Trigonal K2Ba3Sr3 from first principles

K2Ba3Sr3 was built from Cs2Ba3Sr3 (R3m; itself made from RbSr3 by substitution) by replacing Cs by K.

VASP relaxed the cell in PBE, with PBE PAW potentials (K_sv, Sr_sv, Ba_sv), a 450 eV cutoff, Gaussian smearing of 0.1 eV. A copy was also relaxed with the machine-learned potential SevenNet-0.

Computing times, on virtual CPUs of a shared server
Method | k-points | One run
PBE (VASP) | 6×6×6 | 2.8 min on 4 CPUs
SevenNet-0 | n/a | under 1 s on 1 CPU
One run is the wall time to compute the 8-atom cell from scratch, at fixed geometry with those k-points, plus any analysis of its bands, orbitals and charges, which differs between methods.

The density of states is a broadened average over interpolated bands, and can be 20% or more from the value at the Fermi level itself.

The crystal is trigonal (R3m). Its primitive cell in POSCAR format:
K2Ba3Sr3
1.0
0 -3.5396 6.1307
0 -3.5396 -6.1307
11.557 3.5396 -2.0436
Sr K Ba
3 2 3
Direct
0.7503 0.8751 0.6254
0.4979 0.2489 0.7468
0.5021 0.751 0.2531
0.9984 0.9992 0.9976
0.0017 0.5008 0.5025
0.25 0.625 0.875
0.2501 0.125 0.3751
0.7497 0.3749 0.1246

At 0 K, SevenNet-0 finds no imaginary vibration in a supercell of 32 atoms. In PBE it is unstable against its elements.

Property | PBE | SevenNet-0
Formation energy (eV/atom) | 0.101 | 0.084
Volume per atom (Å³) | 62.70 | 59.81
Bulk modulus (GPa) | n/a | 16
Density of states at E_F (states/eV per atom) | 1.41 | n/a

It has no band gap in PBE, and the states at the Fermi level are mainly Ba d and Sr d.